Relaxed structures: SiGe

A uniaxial stress strained SiGe along [111]. Positive strain is tensile. The atoms and the rest of the lattice relaxed, so that the only stress is the imposed one.

SiGe (F-43m), -2% uniaxial strain along [111], relaxed in PBEsol (GPAW):
{"group": "R3m", "cell": {"a": 3.944, "c": 9.432}, "sites": [["Ge", "3a", 0, 0, 0.7489], ["Si", "3a", 0, 0, 0.0011]]}

SiGe (F-43m), -1% uniaxial strain along [111], relaxed in PBEsol (GPAW):
{"group": "R3m", "cell": {"a": 3.936, "c": 9.529}, "sites": [["Ge", "3a", 0, 0, 0.7495], ["Si", "3a", 0, 0, 0.0005]]}

SiGe (F-43m), +1% uniaxial strain along [111], relaxed in PBEsol (GPAW):
{"group": "R3m", "cell": {"a": 3.923, "c": 9.721}, "sites": [["Ge", "3a", 0, 0, 0.7505], ["Si", "3a", 0, 0, 0.9995]]}

SiGe (F-43m), +2% uniaxial strain along [111], relaxed in PBEsol (GPAW):
{"group": "R3m", "cell": {"a": 3.917, "c": 9.817}, "sites": [["Ge", "3a", 0, 0, 0.7509], ["Si", "3a", 0, 0, 0.9991]]}

SiGe (F-43m), +2% uniaxial strain along [111], other dimensions held, relaxed in PBEsol (GPAW):
{"group": "R3m", "cell": {"a": 3.929, "c": 9.817}, "sites": [["Ge", "3a", 0, 0, 0.2492], ["Si", "3a", 0, 0, 0.0008]]}
